Relaxed structures: BaCo2P2O8

One point defect at a time was put into BaCo2P2O8: P vacancy; Co interstitial. The perfect cell has 39 atoms. Its lattice was held, and the atoms relaxed.

BaCo2P2O8 (P-3), spin-polarized, relaxed in HSE06:
{"group": "P-3", "cell": {"a": 5.344, "c": 8.119}, "sites": [["Ba", "1a", 0, 0, 0], ["Co", "2d", "1/3", "2/3", 0.6914], ["O", "2d", "1/3", "2/3", 0.4572], ["O", "6g", 0.0387, 0.6085, 0.2036], ["P", "2d", "1/3", "2/3", 0.2722]]}

BaCo2P2O8 (P-3), spin-polarized, relaxed in PBEsol:
{"group": "P-3", "cell": {"a": 5.309, "c": 8.025}, "sites": [["Ba", "1a", 0, 0, 0], ["Co", "2d", "1/3", "2/3", 0.3052], ["O", "2d", "1/3", "2/3", 0.5385], ["O", "6g", 0.036, 0.4257, 0.7979], ["P", "2d", "1/3", "2/3", 0.7266]]}

BaCo2P2O8 (P-3), spin-polarized, relaxed in r2SCAN:
{"group": "P-3", "cell": {"a": 5.333, "c": 8.081}, "sites": [["Ba", "1a", 0, 0, 0], ["Co", "2d", "1/3", "2/3", 0.3077], ["O", "2d", "1/3", "2/3", 0.5418], ["O", "6g", 0.0372, 0.4308, 0.7976], ["P", "2d", "1/3", "2/3", 0.728]]}

A neutral P vacancy in BaCo2P2O8 (P-3), 39-atom cell, spin-polarized, relaxed in HSE06:
{"group": "R3", "cell": {"a": 9.256, "c": 24.358}, "sites": [["Ba", "9b", 0.0138, 0.6342, 0.3228], ["Co", "3a", 0, 0, 0.0977], ["Co", "3a", 0, 0, 0.429], ["Co", "3a", 0, 0, 0.771], ["Co", "9b", 0.0086, 0.324, 0.2326], ["O", "3a", 0, 0, 0.1749], ["O", "3a", 0, 0, 0.4981], ["O", "3a", 0, 0, 0.8483], ["O", "9b", 0.0018, 0.1546, 0.9337], ["O", "9b", 0.0112, 0.337, 0.1556], ["O", "9b", 0.0575, 0.2176, 0.7396], ["O", "9b", 0.0634, 0.2147, 0.404], ["O", "9b", 0.0666, 0.2236, 0.0684], ["O", "9b", 0.1551, 0.4475, 0.2781], ["O", "9b", 0.1811, 0.09, 0.2582], ["P", "3a", 0, 0, 0.2365], ["P", "3a", 0, 0, 0.9097], ["P", "9b", 0.005, 0.3354, 0.0934]]}

A neutral P vacancy in BaCo2P2O8 (P-3), 39-atom cell, spin-polarized, relaxed in PBEsol:
{"group": "R3", "cell": {"a": 9.196, "c": 24.075}, "sites": [["Ba", "9b", 0.043, 0.6976, 0.3444], ["Co", "3a", 0, 0, 0.2375], ["Co", "3a", 0, 0, 0.5621], ["Co", "3a", 0, 0, 0.9016], ["Co", "9b", 0.0171, 0.3399, 0.7672], ["O", "3a", 0, 0, 0.1614], ["O", "3a", 0, 0, 0.4855], ["O", "3a", 0, 0, 0.8322], ["O", "9b", 0.01, 0.3335, 0.8439], ["O", "9b", 0.0355, 0.2163, 0.7189], ["O", "9b", 0.0903, 0.9071, 0.0762], ["O", "9b", 0.1634, 0.0175, 0.3979], ["O", "9b", 0.1771, 0.4469, 0.9333], ["O", "9b", 0.181, 0.4512, 0.2601], ["O", "9b", 0.1824, 0.4472, 0.5977], ["P", "3a", 0, 0, 0.0982], ["P", "3a", 0, 0, 0.4226], ["P", "9b", 0.0009, 0.3311, 0.9073]]}

A neutral P vacancy in BaCo2P2O8 (P-3), 39-atom cell, spin-polarized, relaxed in r2SCAN:
{"group": "R3", "cell": {"a": 9.237, "c": 24.244}, "sites": [["Ba", "9b", 0.0423, 0.6986, 0.3438], ["Co", "3a", 0, 0, 0.2367], ["Co", "3a", 0, 0, 0.5622], ["Co", "3a", 0, 0, 0.9025], ["Co", "9b", 0.0175, 0.3406, 0.7674], ["O", "3a", 0, 0, 0.1599], ["O", "3a", 0, 0, 0.4851], ["O", "3a", 0, 0, 0.8332], ["O", "9b", 0.0015, 0.3439, 0.5111], ["O", "9b", 0.0372, 0.2167, 0.7203], ["O", "9b", 0.0906, 0.1816, 0.0758], ["O", "9b", 0.1598, 0.012, 0.3988], ["O", "9b", 0.1751, 0.4508, 0.2605], ["O", "9b", 0.176, 0.444, 0.9327], ["O", "9b", 0.1827, 0.4515, 0.5966], ["P", "3a", 0, 0, 0.0976], ["P", "3a", 0, 0, 0.4231], ["P", "9b", 0.0022, 0.3311, 0.907]]}
